Relaxed structures: Ta2WAl

In Ta2WAl, a fraction x of the Ta atoms was replaced by Mo. Every composition used one cell of 8 atoms with 4 of these sites, and the atoms and the lattice relaxed.

Ta2WAl (P4/mmm), relaxed in optB88-vdW (VASP):
{"group": "P4/mmm", "cell": {"a": 3.352, "c": 6.042}, "sites": [["Al", "1d", 0.5, 0.5, 0.5], ["Ta", "2g", 0, 0, 0.2474], ["W", "1c", 0.5, 0.5, 0]]}

Ta2WAl (P4/mmm), relaxed in OFR2 (VASP):
{"group": "P4/mmm", "cell": {"a": 3.321, "c": 6.015}, "sites": [["Al", "1d", 0.5, 0.5, 0.5], ["Ta", "2g", 0, 0, 0.247], ["W", "1c", 0.5, 0.5, 0]]}

Ta2WAl (P4/mmm), relaxed in HSEsol (our DFT code):
{"group": "P4/mmm", "cell": {"a": 3.315, "c": 5.992}, "sites": [["Al", "1d", 0.5, 0.5, 0.5], ["Ta", "2g", 0, 0, 0.2462], ["W", "1c", 0.5, 0.5, 0]]}

Ta3MoW2Al2 (I4mm), relaxed in PBEsol (our DFT code):
{"group": "I4mm", "cell": {"a": 4.664, "c": 11.936}, "sites": [["Al", "4b", 0, 0.5, 0.2472], ["Mo", "2a", 0, 0, 0.1245], ["Ta", "2a", 0, 0, 0.377], ["Ta", "2a", 0, 0, 0.6255], ["Ta", "2a", 0, 0, 0.8761], ["W", "4b", 0, 0.5, 0.0013]]}

Ta3MoW2Al2 (I4mm), relaxed in optB88-vdW (VASP):
{"group": "I4mm", "cell": {"a": 4.724, "c": 11.948}, "sites": [["Al", "4b", 0, 0.5, 0.2472], ["Mo", "2a", 0, 0, 0.1255], ["Ta", "2a", 0, 0, 0.3759], ["Ta", "2a", 0, 0, 0.6262], ["Ta", "2a", 0, 0, 0.8756], ["W", "4b", 0, 0.5, 0.0011]]}

Ta3MoW2Al2 (I4mm), relaxed in OFR2 (VASP):
{"group": "I4mm", "cell": {"a": 4.678, "c": 11.906}, "sites": [["Al", "4b", 0, 0.5, 0.2473], ["Mo", "2a", 0, 0, 0.125], ["Ta", "2a", 0, 0, 0.3763], ["Ta", "2a", 0, 0, 0.6258], ["Ta", "2a", 0, 0, 0.876], ["W", "4b", 0, 0.5, 0.0012]]}

Ta3MoW2Al2 (I4mm), relaxed in HSE06 (our DFT code):
{"group": "I4mm", "cell": {"a": 4.699, "c": 11.902}, "sites": [["Al", "4b", 0, 0.5, 0.2469], ["Mo", "2a", 0, 0, 0.1245], ["Ta", "2a", 0, 0, 0.3762], ["Ta", "2a", 0, 0, 0.6259], ["Ta", "2a", 0, 0, 0.877], ["W", "4b", 0, 0.5, 0.0014]]}

TaMoWAl (I4/mmm), relaxed in PBEsol (our DFT code):
{"group": "I4/mmm", "cell": {"a": 4.608, "c": 12.029}, "sites": [["Al", "4c", 0, 0.5, 0], ["Mo", "4e", 0, 0, 0.132], ["Ta", "4e", 0, 0, 0.3759], ["W", "4d", 0, 0.5, 0.25]]}

TaMoWAl (I4/mmm), relaxed in optB88-vdW (VASP):
{"group": "I4/mmm", "cell": {"a": 4.676, "c": 12.01}, "sites": [["Al", "4c", 0, 0.5, 0], ["Mo", "4e", 0, 0, 0.131], ["Ta", "4e", 0, 0, 0.3762], ["W", "4d", 0, 0.5, 0.25]]}

TaMoWAl (I4/mmm), relaxed in OFR2 (VASP):
{"group": "I4/mmm", "cell": {"a": 4.632, "c": 11.952}, "sites": [["Al", "4c", 0, 0.5, 0], ["Mo", "4e", 0, 0, 0.1309], ["Ta", "4e", 0, 0, 0.3757], ["W", "4d", 0, 0.5, 0.25]]}

TaMoWAl (I4/mmm), relaxed in HSEsol (our DFT code):
{"group": "I4/mmm", "cell": {"a": 4.643, "c": 11.769}, "sites": [["Al", "4c", 0, 0.5, 0], ["Mo", "4e", 0, 0, 0.1307], ["Ta", "4e", 0, 0, 0.3741], ["W", "4d", 0, 0.5, 0.25]]}

TaMoWAl (I4/mmm), relaxed in HSE06 (our DFT code):
{"group": "I4/mmm", "cell": {"a": 4.677, "c": 11.802}, "sites": [["Al", "4c", 0, 0.5, 0], ["Mo", "4e", 0, 0, 0.1301], ["Ta", "4e", 0, 0, 0.3741], ["W", "4d", 0, 0.5, 0.25]]}

TaMo3W2Al2 (I4mm), relaxed in PBEsol (our DFT code):
{"group": "I4mm", "cell": {"a": 4.569, "c": 11.945}, "sites": [["Al", "4b", 0, 0.5, 0.2526], ["Mo", "2a", 0, 0, 0.121], ["Mo", "2a", 0, 0, 0.3794], ["Mo", "2a", 0, 0, 0.8706], ["Ta", "2a", 0, 0, 0.6268], ["W", "4b", 0, 0.5, 0.4984]]}

TaMo3W2Al2 (I4mm), relaxed in optB88-vdW (VASP):
{"group": "I4mm", "cell": {"a": 4.678, "c": 11.712}, "sites": [["Al", "4b", 0, 0.5, 0.2522], ["Mo", "2a", 0, 0, 0.1234], ["Mo", "2a", 0, 0, 0.3756], ["Mo", "2a", 0, 0, 0.8707], ["Ta", "2a", 0, 0, 0.6277], ["W", "4b", 0, 0.5, 0.4992]]}

TaMo3W2Al2 (I4mm), relaxed in OFR2 (VASP):
{"group": "I4mm", "cell": {"a": 4.626, "c": 11.7}, "sites": [["Al", "4b", 0, 0.5, 0.2522], ["Mo", "2a", 0, 0, 0.1233], ["Mo", "2a", 0, 0, 0.3762], ["Mo", "2a", 0, 0, 0.8713], ["Ta", "2a", 0, 0, 0.6271], ["W", "4b", 0, 0.5, 0.4989]]}

TaMo3W2Al2 (I4mm), relaxed in HSE06 (our DFT code):
{"group": "I4mm", "cell": {"a": 4.678, "c": 11.462}, "sites": [["Al", "4b", 0, 0.5, 0.252], ["Mo", "2a", 0, 0, 0.1324], ["Mo", "2a", 0, 0, 0.3662], ["Mo", "2a", 0, 0, 0.8717], ["Ta", "2a", 0, 0, 0.6279], ["W", "4b", 0, 0.5, 0.4989]]}

Mo2WAl (P4/mmm), relaxed in optB88-vdW (VASP):
{"group": "P4/mmm", "cell": {"a": 3.286, "c": 5.805}, "sites": [["Al", "1d", 0.5, 0.5, 0.5], ["Mo", "2g", 0, 0, 0.2549], ["W", "1c", 0.5, 0.5, 0]]}

Mo2WAl (P4/mmm), relaxed in OFR2 (VASP):
{"group": "P4/mmm", "cell": {"a": 3.256, "c": 5.779}, "sites": [["Al", "1d", 0.5, 0.5, 0.5], ["Mo", "2g", 0, 0, 0.2542], ["W", "1c", 0.5, 0.5, 0]]}

Mo2WAl (P4/mmm), relaxed in HSE06 (our DFT code):
{"group": "P4/mmm", "cell": {"a": 3.276, "c": 5.709}, "sites": [["Al", "1d", 0.5, 0.5, 0.5], ["Mo", "2g", 0, 0, 0.2612], ["W", "1c", 0.5, 0.5, 0]]}
